Relaxed structures from a DFT study of H on O's site in NbO2 (I41/a)

They can include metastable forms and reference structures, such as a clean host or a free molecule. Learned potentials proposed many of the starting structures, and made any amorphous part.

A periodic cell (HNb32O63, charge +1), relaxed in r2SCAN:
96
Lattice="-6.8629 -6.8629 -2.9952 -6.8629 6.8629 -2.9952 0 0 -11.981" pbc="T T T"
H -11.914 0.206 -16.541
O -10.661 -1.574 -15.007
O -10.146 1.669 -14.97
O -7.05 1.712 -14.886
O -6.675 5.064 -14.873
Nb -8.702 -1.649 -14.807
Nb -5.15 -1.634 -13.632
Nb -8.614 1.861 -13.639
Nb -5.125 4.906 -13.583
Nb -8.268 -5.304 -13.482
O -8.57 -3.254 -13.536
O -12.042 0.346 -13.48
O -5.081 0.314 -13.467
O -5.043 3.015 -13.502
O -5.212 -3.653 -13.445
O -8.592 -0.147 -13.379
O -8.567 3.786 -13.417
Nb -12.017 -1.6 -13.293
Nb -5.3 -5.242 -12.184
Nb -1.845 -1.759 -12.151
Nb -8.429 -1.723 -12.144
O -3.766 -1.784 -11.972
O -7.172 1.711 -12.004
O -6.458 5.299 -12.042
O -10.475 -1.698 -11.936
O -6.5 -1.722 -11.948
O -3.078 1.703 -11.934
Nb -11.876 1.767 -11.876
O -9.952 1.769 -11.948
O -7.253 -5.066 -11.811
Nb -5.266 1.669 -11.848
Nb -8.43 5.173 -11.821
O -5.136 -3.817 -10.586
O -1.673 -0.327 -10.557
O -5.122 3.264 -10.595
O -8.634 -3.048 -10.513
O -8.554 -0.344 -10.502
O -12.026 0.213 -10.514
O -5.11 0.157 -10.531
O -8.487 3.616 -10.545
Nb -8.64 -4.975 -10.262
Nb -5.135 -1.893 -10.323
Nb -8.554 1.583 -10.3
Nb -4.989 1.714 -9.167
O -3.567 -1.687 -9.058
O -7.06 -5.068 -8.995
O -10.651 -1.686 -8.97
O -6.688 -1.75 -9.024
O -10.142 1.694 -8.996
O -3.044 1.709 -9.032
O -7.03 1.738 -8.895
O -6.681 5.131 -8.893
Nb -8.711 -1.725 -8.825
Nb -5.116 -1.605 -7.663
Nb -8.64 1.878 -7.635
Nb -5.129 5 -7.611
O -8.602 -0.177 -7.465
O -1.689 -0.142 -7.531
O -12.059 0.32 -7.529
O -5.133 0.332 -7.506
O -5.112 3.065 -7.489
O -8.604 3.812 -7.471
O -5.164 -3.607 -7.385
O -8.651 -3.252 -7.395
Nb -11.997 -1.594 -7.27
Nb -5.328 -5.163 -6.154
Nb -1.839 -1.695 -6.169
Nb -8.409 -1.689 -6.147
O -7.279 -5.152 -5.967
O -6.492 -1.733 -5.98
O -3.758 -1.74 -5.977
O -10.029 1.689 -5.968
O -7.272 1.688 -6.048
O -3.313 1.702 -5.994
O -6.474 5.171 -5.989
O -10.464 -1.697 -5.894
Nb -5.354 1.694 -5.864
Nb -12.025 1.633 -5.819
Nb -8.412 5.173 -5.848
Nb -1.746 1.591 -4.661
O -5.149 0.137 -4.594
O -8.522 3.597 -4.609
O -5.143 -3.816 -4.526
O -8.617 -3.05 -4.461
O -8.551 -0.323 -4.529
O -1.738 -0.343 -4.476
O -5.161 3.241 -4.543
Nb -5.129 -1.897 -4.328
Nb -8.612 1.601 -4.347
O -7.172 -5.076 -3.223
Nb -5.118 1.646 -3.219
O -6.692 -1.675 -3.061
O -3.605 -1.719 -3.007
O -3.126 1.674 -2.999
O -1.688 -0.195 -1.468
Nb -1.887 1.886 -1.46

A periodic cell (HNb32O63, charge -1), relaxed in r2SCAN:
96
Lattice="-6.8629 -6.8629 -2.9952 -6.8629 6.8629 -2.9952 0 0 -11.981" pbc="T T T"
H -11.914 0.203 -16.458
O -10.632 -1.685 -14.977
O -7.066 1.692 -14.976
O -10.159 1.679 -14.891
O -6.731 5.121 -14.863
Nb -8.695 -1.682 -14.8
Nb -8.587 1.864 -13.653
Nb -5.119 -1.662 -13.627
Nb -5.127 5.035 -13.607
O -5.168 -3.702 -13.488
O -12.042 0.331 -13.468
O -5.152 0.315 -13.494
O -5.155 3.059 -13.533
O -8.569 -3.254 -13.441
O -8.559 -0.154 -13.398
O -8.578 3.787 -13.424
Nb -12.01 -1.602 -13.286
Nb -5.313 -5.241 -12.155
Nb -8.421 -1.712 -12.138
Nb -1.82 -1.74 -12.148
O -3.782 -1.761 -11.968
O -6.487 -1.725 -11.962
O -9.944 1.744 -11.991
O -7.223 1.719 -12.001
O -3.226 1.749 -11.977
O -6.493 5.265 -12.023
O -7.254 -5.168 -11.932
O -10.468 -1.701 -11.926
Nb -5.296 1.698 -11.878
Nb -11.871 1.731 -11.831
Nb -8.434 5.162 -11.814
O -5.165 -3.807 -10.556
Nb -1.647 1.573 -10.643
O -5.184 3.27 -10.601
O -8.601 -3.059 -10.512
O -8.574 -0.344 -10.494
O -1.737 -0.334 -10.476
O -12.003 0.188 -10.468
O -5.138 0.18 -10.541
O -8.529 3.606 -10.53
Nb -8.606 -4.99 -10.315
Nb -5.135 -1.879 -10.334
Nb -8.577 1.579 -10.319
Nb -5.008 1.734 -9.186
O -7.042 -5.119 -9.04
O -10.645 -1.708 -8.963
O -6.691 -1.726 -9.045
O -3.595 -1.718 -9.035
O -10.127 1.709 -8.969
O -3.086 1.727 -9
O -7.027 1.73 -8.941
O -6.689 5.135 -8.905
Nb -8.718 -1.719 -8.814
Nb -5.145 -1.56 -7.657
Nb -8.592 1.875 -7.657
O -12.065 0.37 -7.558
Nb -5.142 4.998 -7.607
O -5.158 -3.583 -7.456
O -8.558 -0.166 -7.461
O -1.732 -0.156 -7.529
O -5.149 0.366 -7.502
O -5.13 3.064 -7.478
O -8.576 3.802 -7.475
O -8.58 -3.265 -7.424
Nb -12.012 -1.573 -7.25
Nb -5.315 -5.137 -6.17
Nb -1.852 -1.705 -6.157
Nb -8.429 -1.701 -6.15
O -7.251 -5.142 -5.988
O -6.484 -1.732 -5.971
O -3.774 -1.728 -5.984
O -9.956 1.691 -6.032
O -7.249 1.701 -6.009
O -3.285 1.72 -6.023
O -6.484 5.158 -5.989
O -10.427 -1.696 -5.899
Nb -11.896 1.582 -5.862
Nb -5.325 1.715 -5.822
Nb -8.424 5.163 -5.825
Nb -1.724 1.584 -4.678
O -8.563 3.583 -4.587
O -5.103 -3.821 -4.494
O -8.578 -3.053 -4.491
O -8.556 -0.339 -4.506
O -1.708 -0.341 -4.481
O -5.145 0.156 -4.547
O -5.18 3.25 -4.484
Nb -8.609 -4.98 -4.364
Nb -5.143 -1.884 -4.327
Nb -8.637 1.588 -4.334
Nb -5.02 1.685 -3.168
O -7.039 -5.079 -3.136
O -6.688 -1.749 -3.037
O -3.588 -1.72 -3.043
O -3.077 1.688 -2.992
O -1.699 -0.171 -1.504

A periodic cell (HNb32O63, charge -1), relaxed in r2SCAN:
96
Lattice="-6.8629 -6.8629 -2.9952 -6.8629 6.8629 -2.9952 0 0 -11.981" pbc="T T T"
H -11.857 0.222 -16.478
O -10.621 -1.639 -15.002
O -10.156 1.666 -14.978
O -7.067 1.71 -14.89
O -6.712 5.058 -14.886
Nb -8.688 -1.652 -14.812
Nb -5.12 -1.656 -13.634
Nb -8.635 1.863 -13.646
Nb -5.119 5.058 -13.617
Nb -8.236 -5.309 -13.512
O -5.209 -3.674 -13.482
O -8.539 -3.251 -13.52
O -12.046 0.318 -13.506
O -5.07 0.328 -13.472
O -5.038 3.059 -13.532
O -8.559 -0.143 -13.384
O -8.613 3.784 -13.415
Nb -12.012 -1.618 -13.297
Nb -5.307 -5.254 -12.192
Nb -1.814 -1.763 -12.155
Nb -8.423 -1.717 -12.148
O -3.774 -1.767 -11.971
O -6.488 -1.707 -11.961
O -9.976 1.723 -11.999
O -7.188 1.742 -11.973
O -6.502 5.222 -12.032
O -10.462 -1.704 -11.945
Nb -5.282 1.709 -11.895
O -3.053 1.71 -11.938
O -7.261 -5.062 -11.825
Nb -11.899 1.702 -11.842
Nb -8.442 5.171 -11.828
O -5.094 3.272 -10.643
O -8.583 3.618 -10.551
O -5.149 -3.806 -10.542
O -8.626 -3.05 -10.522
O -8.583 -0.334 -10.511
O -1.694 -0.328 -10.533
O -12.048 0.167 -10.458
O -5.114 0.21 -10.529
Nb -8.655 -4.971 -10.287
Nb -5.13 -1.881 -10.35
Nb -8.608 1.586 -10.307
Nb -4.976 1.758 -9.169
O -7.067 -5.132 -9.072
O -6.692 -1.716 -9.074
O -3.043 1.73 -9.066
O -10.638 -1.703 -8.98
O -3.605 -1.679 -9.04
O -10.171 1.727 -8.968
O -7.049 1.792 -8.982
O -6.697 5.105 -8.915
Nb -8.702 -1.717 -8.823
Nb -5.153 -1.563 -7.656
O -12.075 0.369 -7.565
Nb -8.641 1.879 -7.648
Nb -5.131 5 -7.628
O -5.191 -3.59 -7.507
O -8.554 -0.157 -7.475
O -1.729 -0.14 -7.546
O -5.173 0.38 -7.543
O -5.115 3.055 -7.468
O -8.603 3.813 -7.486
O -8.579 -3.263 -7.425
Nb -11.992 -1.569 -7.263
Nb -5.341 -5.137 -6.183
Nb -8.43 -1.688 -6.159
Nb -1.847 -1.693 -6.171
O -7.287 -5.143 -5.972
O -6.475 -1.724 -5.972
O -3.779 -1.729 -6.005
O -10.027 1.661 -5.982
O -7.268 1.709 -6.049
O -3.306 1.695 -5.979
O -6.475 5.133 -5.988
O -10.412 -1.694 -5.899
Nb -12.033 1.582 -5.852
Nb -5.358 1.713 -5.832
Nb -8.412 5.172 -5.845
Nb -1.717 1.591 -4.681
O -5.115 0.156 -4.561
O -8.563 3.591 -4.63
O -5.144 -3.812 -4.506
O -8.58 -3.052 -4.468
O -8.519 -0.318 -4.528
O -1.714 -0.343 -4.484
O -5.136 3.24 -4.49
Nb -8.619 1.607 -4.352
Nb -5.132 -1.886 -4.33
O -7.186 -5.08 -3.237
Nb -5.134 1.671 -3.185
O -6.674 -1.689 -3.049
O -3.588 -1.717 -3.033
O -3.105 1.68 -3.043
O -1.69 -0.187 -1.472
Nb -1.917 1.894 -1.488

A periodic cell (HNb64O127, charge +1), relaxed in r2SCAN:
192
Lattice="6.8629 6.8629 8.9857 -6.8629 6.8629 8.9857 0 -13.7257 5.9905" pbc="T T T"
Nb 1.57 1.641 2.797
O 0.399 -1.557 2.928
O -0.373 -5.162 2.952
O -0.385 1.803 3.193
O -1.642 -3.241 4.423
O 1.734 3.056 4.416
O -1.705 -0.145 4.467
O 1.682 0.344 4.473
Nb 1.717 -1.591 4.672
Nb -1.766 1.891 4.754
Nb 1.823 -5.134 5.81
Nb -1.835 -1.702 5.821
O 0.179 -8.561 5.922
O -3.3 1.69 6.032
O 3.771 1.722 5.972
O -0.191 1.756 5.997
O -0.18 -5.118 6.076
O 0.18 -1.733 6.067
Nb 1.851 1.732 6.112
Nb 1.717 -8.472 7.335
Nb -1.746 -4.997 7.338
Nb 1.738 -1.869 7.34
Nb 1.732 5.265 7.314
Nb -1.737 1.573 7.378
O 1.649 -10.498 7.518
O -1.674 -10.119 7.456
O 1.699 -6.529 7.469
O 1.729 -3.801 7.51
O -1.735 -3.064 7.51
O -1.711 -0.36 7.506
O 1.718 0.184 7.492
O -1.726 -7.026 7.567
O 1.718 3.261 7.552
O -1.727 3.606 7.57
Nb -5.141 5.259 7.688
Nb -1.562 -8.589 8.829
Nb -5.038 1.651 8.786
Nb 1.566 1.702 8.806
Nb 5.028 5.129 8.803
Nb -1.549 5.16 8.84
O 3.597 -5.155 8.934
O 0.37 -8.575 9.02
O -0.393 -5.157 8.979
O -3.102 -5.141 9.011
O -3.596 -1.724 8.953
O 0.382 -1.701 8.967
O 3.087 -1.705 8.98
O -3.11 1.703 9.028
O -0.363 1.709 9.031
O 3.597 1.705 9.019
O 3.107 5.123 8.998
O 0.384 5.163 9.006
Nb 1.533 -5.171 9.118
Nb -1.552 -1.719 9.149
O -3.604 5.187 9.069
Nb -5.148 -1.607 10.308
Nb 5.13 1.884 10.323
O 1.726 -6.702 10.428
O 1.713 -3.619 10.419
O -1.69 -3.274 10.436
O -1.709 -0.177 10.449
O 1.734 3.061 10.449
Nb -5.129 4.908 10.369
O 5.183 6.545 10.436
O 1.774 7.041 10.42
H -5.037 7.089 10.431
O -1.763 -9.914 10.48
O -1.709 -7.202 10.476
O 5.139 -3.263 10.542
O 5.136 -0.166 10.514
O -5.16 0.315 10.496
O 1.71 0.343 10.472
O -5.14 3.038 10.462
O -1.736 3.808 10.473
O 5.153 3.811 10.528
O -1.669 6.513 10.47
Nb 1.731 -8.755 10.645
Nb -1.731 1.869 10.645
Nb 1.738 4.992 10.636
Nb -1.738 -5.287 10.683
Nb 1.721 -1.581 10.655
Nb -5.355 -5.169 11.841
Nb 1.711 -5.165 11.787
Nb -1.846 -1.718 11.815
Nb 5.312 -1.697 11.816
Nb 1.917 8.572 11.808
O 0.171 -8.578 11.929
O 3.273 -8.565 11.94
O 3.736 -5.17 11.919
O -3.278 1.722 11.93
O -0.176 1.742 11.935
O 0.181 5.156 11.93
O 3.288 5.184 11.926
O -3.792 5.257 11.944
O 3.85 8.572 11.943
O -3.782 -8.567 12
O -3.308 -5.169 12.028
O -3.774 -1.73 11.988
O 3.266 -1.716 12.019
O 3.778 1.735 11.977
O -3.263 8.521 11.961
O -0.139 8.6 11.995
O -0.216 -5.135 12.138
O 0.178 -1.772 12.053
Nb -5.313 1.674 12.139
Nb 1.849 1.721 12.14
Nb -1.837 5.165 12.143
Nb 5.303 5.186 12.139
Nb -1.847 -8.575 12.163
Nb 1.74 -1.875 13.33
Nb -1.736 1.585 13.302
Nb 1.738 5.274 13.303
Nb -1.717 8.742 13.281
Nb -1.823 -4.996 13.391
O 5.162 -0.323 13.447
O -5.177 3.277 13.367
O -1.704 -7.029 13.537
O 5.165 -7.038 13.485
O -5.222 -6.547 13.467
O 1.801 -6.515 13.492
Nb 4.923 -4.968 13.48
O -5.157 -3.806 13.461
O 1.848 -3.824 13.492
O -1.746 -3.068 13.511
O 5.116 -3.053 13.482
O -1.717 -0.343 13.482
O -5.144 0.168 13.459
O 1.72 0.169 13.493
O 1.716 3.257 13.541
O -1.74 3.615 13.523
O -1.722 6.702 13.511
O 1.741 7.209 13.475
O 1.769 9.906 13.498
Nb -5.132 -1.893 13.639
Nb 5.153 1.596 13.647
O 6.515 -5.073 14.747
Nb 1.555 1.694 14.813
Nb -1.548 5.169 14.811
O -3.604 -1.71 14.945
O -0.394 8.552 14.929
O -3.174 -5.188 15.011
O 3.813 -5.157 15.029
O -0.318 -5.137 14.966
O 0.382 -1.722 14.951
O 3.093 -1.678 14.963
O -3.107 1.718 14.972
O -0.379 1.713 14.973
O 3.599 1.717 14.997
O 0.379 5.136 14.976
O 3.103 5.129 14.98
O -3.6 5.161 15.011
Nb -5.195 -5.209 15.147
Nb 1.591 -5.161 15.107
Nb -1.557 -1.701 15.132
Nb 1.524 8.559 15.123
Nb 5.024 -1.677 15.15
O 1.779 -3.613 16.39
O -1.701 -3.257 16.399
O -1.708 -0.167 16.432
O 1.739 3.04 16.445
O -1.741 3.815 16.441
O 1.695 6.996 16.394
O 1.681 10.103 16.444
O -1.675 10.463 16.381
Nb 5.507 -5.299 16.481
O 1.719 0.336 16.463
O -1.706 6.523 16.461
Nb -1.717 -5.279 16.628
Nb 1.724 -1.595 16.648
Nb -1.746 1.885 16.591
Nb 1.736 4.968 16.628
Nb -1.722 8.454 16.632
Nb -1.844 -1.716 17.794
O -0.177 1.741 17.859
O 0.171 5.112 17.897
O 0.177 -1.759 18.036
O -3.774 -1.73 17.977
O 3.265 -1.709 18.02
O -0.177 8.58 18.042
Nb 1.831 1.702 18.149
Nb -1.84 5.151 18.137
O 0.186 12 18.078
Nb -1.71 1.587 19.242
Nb 1.732 -1.882 19.322
O -1.738 -3.058 19.488
O -1.706 -0.337 19.469
O 1.69 0.162 19.516
O 1.674 3.243 19.544
O 0.385 -1.728 20.956
O -0.435 1.71 20.987
O 0.372 5.153 20.997
Nb -1.547 -1.692 21.11

A periodic cell (HNb32O63, charge +1), relaxed in r2SCAN:
96
Lattice="-6.8629 -6.8629 -2.9952 -6.8629 6.8629 -2.9952 0 0 -11.981" pbc="T T T"
H -11.892 0.186 -16.551
O -10.668 -1.572 -15.019
O -10.146 1.657 -14.977
O -7.102 1.699 -14.857
O -6.694 5.109 -14.852
Nb -8.712 -1.673 -14.797
Nb -5.143 -1.652 -13.608
Nb -8.632 1.861 -13.602
Nb -5.144 4.888 -13.574
Nb -8.243 -5.293 -13.492
O -8.599 -3.26 -13.488
O -5.106 0.286 -13.511
O -5.107 3.014 -13.531
O -5.22 -3.677 -13.44
O -8.613 -0.158 -13.372
O -12.018 0.357 -13.444
O -8.573 3.785 -13.416
Nb -11.994 -1.606 -13.288
Nb -5.32 -5.272 -12.189
Nb -8.441 -1.726 -12.122
Nb -1.854 -1.734 -12.14
O -3.775 -1.801 -11.952
O -7.119 1.696 -12.013
O -3.056 1.7 -11.969
O -6.455 5.306 -12.015
O -10.477 -1.693 -11.88
O -6.508 -1.73 -11.941
Nb -5.162 1.659 -11.862
O -9.975 1.794 -11.89
O -7.283 -5.101 -11.786
Nb -8.444 5.193 -11.818
O -5.177 -3.835 -10.648
O -12.053 0.278 -10.584
O -5.071 3.255 -10.581
O -8.446 3.62 -10.589
O -8.63 -3.068 -10.465
O -8.557 -0.31 -10.521
O -1.717 -0.322 -10.511
O -5.074 0.141 -10.517
Nb -5.147 -1.891 -10.297
Nb -8.469 1.612 -10.314
Nb -8.645 -4.981 -10.218
Nb -4.961 1.693 -9.176
Nb -12.058 1.621 -9.122
Nb -5.029 -4.997 -8.97
O -6.727 -1.716 -9.044
O -3.566 -1.722 -9.015
O -10.68 -1.613 -8.983
O -10.089 1.711 -9.005
O -7.118 -5.06 -8.919
O -6.976 1.739 -8.871
O -3.016 1.699 -8.947
O -6.673 5.097 -8.931
Nb -8.726 -1.646 -8.822
Nb -5.159 -1.688 -7.669
O -8.707 -3.244 -7.573
Nb -8.594 1.865 -7.634
Nb -5.152 4.999 -7.598
O -12.055 0.307 -7.514
O -5.117 0.276 -7.521
O -5.086 3.073 -7.495
O -8.616 -0.158 -7.395
O -1.666 -0.177 -7.45
O -8.579 3.8 -7.43
O -5.199 -3.678 -7.318
Nb -12.029 -1.645 -7.274
Nb -1.863 -1.756 -6.137
Nb -8.444 -1.731 -6.144
O -6.533 -1.786 -5.968
O -3.774 -1.794 -5.984
O -10.017 1.706 -5.95
O -7.259 1.688 -6.034
O -3.264 1.671 -5.964
O -6.507 5.232 -6.005
O -7.181 -5.125 -5.925
O -10.488 -1.728 -5.905
Nb -5.339 1.657 -5.917
Nb -12.039 1.622 -5.807
Nb -8.452 5.171 -5.817
Nb -8.696 -4.98 -4.593
O -1.736 -0.348 -4.556
O -5.176 0.103 -4.619
O -5.191 3.234 -4.605
O -8.492 3.601 -4.555
O -5.131 -3.842 -4.524
O -8.539 -0.345 -4.527
O -8.632 -3.054 -4.432
Nb -8.634 1.581 -4.355
Nb -1.755 1.583 -4.448
Nb -5.158 -1.929 -4.323
Nb -5.21 1.635 -3.266
O -7.197 -5.051 -3.182
O -6.697 -1.702 -3.029
O -3.609 -1.702 -3.047
O -3.256 1.713 -2.97
O -1.704 -0.169 -1.436

A periodic cell (HNb32O63, charge +1), relaxed in r2SCAN:
96
Lattice="-6.8629 -6.8629 -2.9952 -6.8629 6.8629 -2.9952 0 0 -11.981" pbc="T T T"
H -12.028 0.524 -16.563
O -10.189 1.623 -15.114
O -7.034 -5.15 -14.972
O -10.68 -1.633 -14.985
Nb -8.727 4.919 -15.02
O -7.028 1.769 -14.9
Nb -8.704 -1.686 -14.803
Nb -5.187 -1.743 -13.659
Nb -8.632 1.852 -13.678
Nb -5.15 4.963 -13.555
O -8.667 -3.277 -13.463
O -12.049 0.162 -13.49
O -5.182 0.263 -13.541
O -5.136 3.085 -13.51
O -8.664 -0.15 -13.429
O -5.235 -3.748 -13.309
O -8.546 3.815 -13.332
O -7.238 -5.243 -12.109
Nb -8.426 -1.72 -12.144
Nb -11.877 1.702 -12.132
O -7.23 1.692 -12.064
O -3.267 1.703 -12.134
O -3.762 -1.807 -12.004
O -6.472 5.27 -11.997
Nb -5.28 -5.203 -11.853
O -10.462 -1.763 -11.854
O -6.524 -1.72 -11.915
Nb -5.3 1.625 -11.936
O -9.956 1.781 -11.93
Nb -8.415 5.207 -11.772
Nb -1.76 1.545 -10.716
O -5.162 -3.686 -10.586
O -5.097 0.146 -10.618
O -11.979 0.231 -10.59
O -5.169 3.183 -10.649
Nb -8.539 -4.97 -10.45
O -1.806 -0.391 -10.513
O -8.556 -0.329 -10.479
O -8.445 3.618 -10.545
O -8.537 -3.052 -10.392
Nb -5.138 -1.76 -10.252
Nb -8.544 1.592 -10.346
Nb -5.121 5.086 -10.234
Nb -5.03 1.665 -9.188
O -6.681 -1.698 -8.965
O -3.585 -1.733 -8.961
O -10.636 -1.621 -8.979
O -10.104 1.712 -8.993
O -3.09 1.672 -8.984
O -7.033 -5.089 -8.934
O -7.011 1.691 -8.901
O -6.664 5.097 -8.858
Nb -8.698 -1.659 -8.769
Nb -8.584 1.882 -7.651
Nb -5.13 -1.628 -7.56
O -5.157 -3.747 -7.483
O -5.113 0.294 -7.492
O -11.965 0.436 -7.49
O -5.112 3.037 -7.536
Nb -5.135 4.948 -7.546
O -8.642 -3.23 -7.378
O -1.635 -0.155 -7.376
O -8.596 -0.116 -7.373
O -8.554 3.823 -7.419
Nb -11.966 -1.531 -7.264
Nb -5.278 -5.262 -6.225
Nb -8.443 -1.658 -6.083
Nb -1.829 -1.742 -6.138
O -3.233 1.729 -6.135
O -7.216 -5.25 -6.022
O -7.178 1.731 -6.043
O -9.998 1.819 -5.956
O -3.752 -1.777 -5.935
O -6.506 -1.726 -5.943
O -6.448 5.254 -5.936
O -10.472 -1.6 -5.807
Nb -5.269 1.711 -5.83
O -5.195 -3.805 -4.763
Nb -1.76 1.672 -4.73
O -8.452 3.717 -4.7
O -8.588 -3.109 -4.465
O -8.529 -0.258 -4.473
O -1.707 -0.306 -4.52
O -5.111 0.163 -4.51
O -5.073 3.299 -4.529
Nb -8.568 -5.035 -4.421
Nb -5.135 -1.863 -4.286
Nb -8.56 1.703 -4.34
Nb -5.034 1.693 -3.185
O -6.745 -1.731 -3.083
Nb -5.041 -4.744 -3.028
O -3.554 -1.666 -2.952
O -3.071 1.647 -2.998
Nb -1.584 -1.563 -2.921
O -6.658 5.199 -2.935
O -1.667 -0.311 -1.372

A periodic cell (HNb32O63, charge +1), relaxed in r2SCAN:
96
Lattice="-6.8629 -6.8629 -2.9952 -6.8629 6.8629 -2.9952 0 0 -11.981" pbc="T T T"
H -12 0.282 -16.546
O -10.112 1.606 -15.059
O -10.673 -1.604 -15.02
O -7.057 -5.208 -14.872
O -7.01 1.675 -14.867
O -6.681 5.23 -14.875
Nb -8.717 -1.714 -14.802
Nb -5.148 -1.626 -13.632
Nb -8.598 1.85 -13.649
Nb -5.145 4.932 -13.599
O -12.013 0.359 -13.487
O -5.155 3.056 -13.52
O -8.569 3.785 -13.458
O -5.156 -3.628 -13.39
O -8.666 -3.269 -13.425
O -8.609 -0.177 -13.422
O -5.144 0.306 -13.448
Nb -12.021 -1.586 -13.299
Nb -1.853 -1.73 -12.15
O -7.234 -5.219 -12.064
Nb -5.31 -5.162 -12.082
Nb -8.428 -1.721 -12.139
O -3.288 1.731 -12.102
O -3.768 -1.732 -11.958
O -9.948 1.746 -11.999
O -7.233 1.699 -12.023
O -6.474 5.292 -12.039
O -10.482 -1.707 -11.933
O -6.507 -1.731 -11.947
Nb -11.874 1.728 -11.823
Nb -5.299 1.687 -11.828
Nb -8.432 5.15 -11.829
Nb -1.805 1.559 -10.652
O -5.121 -3.797 -10.56
O -5.172 3.281 -10.571
O -8.588 -3.078 -10.509
O -8.587 -0.35 -10.497
O -1.815 -0.36 -10.464
O -12.015 0.183 -10.472
O -5.162 0.158 -10.532
O -8.514 3.594 -10.549
Nb -8.589 -5.007 -10.328
Nb -5.139 -1.848 -10.31
Nb -8.583 1.574 -10.327
Nb -5.031 1.726 -9.166
O -7.034 -5.112 -9.039
O -10.655 -1.712 -8.984
O -6.702 -1.743 -9.035
O -3.603 -1.737 -9.003
O -10.134 1.713 -8.955
O -7.045 1.714 -8.92
O -3.115 1.7 -8.936
O -6.697 5.128 -8.907
Nb -8.715 -1.724 -8.813
Nb -8.597 1.849 -7.652
Nb -5.153 -1.567 -7.639
Nb -5.143 4.996 -7.63
O -1.7 -0.176 -7.535
O -12.022 0.365 -7.478
O -5.153 0.353 -7.48
O -5.143 3.065 -7.479
O -8.609 3.777 -7.457
O -5.177 -3.599 -7.441
O -8.627 -3.275 -7.424
O -8.621 -0.176 -7.43
Nb -12.012 -1.579 -7.31
Nb -5.299 -5.147 -6.172
Nb -1.857 -1.726 -6.163
Nb -8.431 -1.722 -6.144
O -3.258 1.724 -6.05
O -7.235 -5.162 -5.974
O -3.776 -1.757 -5.98
O -6.506 -1.732 -5.969
O -7.215 1.701 -6.049
O -6.476 5.161 -5.99
O -10.482 -1.643 -5.896
O -9.963 1.682 -5.895
Nb -11.877 1.753 -5.912
Nb -5.291 1.726 -5.833
Nb -8.428 5.139 -5.83
Nb -1.718 1.567 -4.663
O -5.131 0.144 -4.605
O -5.166 -3.792 -4.523
O -8.597 -3.08 -4.503
O -8.508 -0.367 -4.504
O -1.726 -0.356 -4.481
O -5.149 3.255 -4.47
O -8.492 3.587 -4.537
Nb -8.57 -5.012 -4.339
Nb -5.147 -1.833 -4.316
Nb -8.516 1.554 -4.333
Nb -5.011 1.646 -3.173
O -6.71 -1.75 -3.033
O -3.596 -1.739 -3.02
O -3.079 1.679 -2.963
O -1.691 -0.183 -1.536

A periodic cell (HNb32O63, charge +1), relaxed in HSE06:
96
Lattice="-6.8629 -6.8629 -2.9952 -6.8629 6.8629 -2.9952 0 0 -11.981" pbc="T T T"
H -11.901 0.247 -16.494
O -10.641 -1.645 -15.018
O -10.128 1.677 -14.977
O -7.058 1.709 -14.92
O -6.665 5.107 -14.886
Nb -8.707 -1.693 -14.786
Nb -5.139 -1.611 -13.655
Nb -8.616 1.859 -13.649
Nb -5.133 4.883 -13.607
Nb -8.208 -5.316 -13.481
O -8.532 -3.242 -13.492
O -12.039 0.324 -13.503
O -5.098 0.319 -13.477
O -5.077 3.028 -13.505
O -5.208 -3.624 -13.437
O -8.57 -0.174 -13.415
O -8.575 3.753 -13.445
Nb -12.006 -1.582 -13.295
Nb -5.304 -5.184 -12.181
Nb -1.846 -1.725 -12.178
Nb -8.429 -1.717 -12.141
O -6.519 -1.697 -11.962
O -3.745 -1.739 -11.979
O -9.985 1.722 -11.982
O -7.151 1.712 -11.96
O -2.998 1.714 -11.99
O -6.487 5.211 -12.034
O -10.484 -1.712 -11.943
O -7.261 -5.075 -11.808
Nb -11.879 1.718 -11.822
Nb -5.288 1.679 -11.826
Nb -8.438 5.149 -11.807
O -5.098 3.242 -10.562
O -5.145 -3.769 -10.521
O -8.616 -3.073 -10.483
O -8.581 -0.324 -10.488
O -1.646 -0.3 -10.514
O -12.042 0.195 -10.466
O -5.096 0.193 -10.522
O -8.55 3.615 -10.535
Nb -8.631 -4.978 -10.26
Nb -5.139 -1.879 -10.329
Nb -8.586 1.573 -10.279
Nb -4.958 1.72 -9.171
O -7.079 -5.117 -9.016
O -10.638 -1.705 -8.964
O -6.672 -1.711 -9.024
O -3.595 -1.696 -9.04
O -10.141 1.713 -8.959
O -7.054 1.731 -8.953
O -3.045 1.706 -9.039
O -6.671 5.111 -8.943
Nb -8.724 -1.709 -8.808
Nb -5.136 -1.577 -7.677
Nb -8.619 1.864 -7.64
Nb -5.144 5.003 -7.643
O -5.173 -3.615 -7.454
O -8.6 -0.184 -7.457
O -1.704 -0.182 -7.513
O -12.063 0.315 -7.477
O -5.138 0.337 -7.511
O -5.121 3.08 -7.496
O -8.599 3.775 -7.485
O -8.605 -3.243 -7.444
Nb -12.01 -1.576 -7.285
Nb -5.301 -5.146 -6.167
Nb -8.419 -1.699 -6.165
Nb -1.857 -1.719 -6.171
O -7.247 -5.138 -5.98
O -6.52 -1.715 -5.999
O -3.757 -1.734 -6
O -7.243 1.703 -6.021
O -3.279 1.705 -5.973
O -6.505 5.138 -5.99
O -10.489 -1.702 -5.92
O -10.031 1.699 -5.942
Nb -5.339 1.711 -5.86
Nb -12.027 1.687 -5.795
Nb -8.42 5.143 -5.832
Nb -1.721 1.563 -4.666
O -5.15 0.17 -4.577
Nb -8.735 -4.965 -4.492
O -5.163 -3.768 -4.516
O -8.61 -3.072 -4.494
O -8.553 -0.329 -4.498
O -1.717 -0.343 -4.495
O -5.161 3.222 -4.523
O -8.538 3.607 -4.541
Nb -5.142 -1.885 -4.327
Nb -8.63 1.57 -4.35
O -7.199 -5.079 -3.207
Nb -5.129 1.663 -3.225
O -6.683 -1.695 -3.041
O -3.619 -1.72 -3.027
O -3.116 1.705 -3
O -1.692 -0.201 -1.512
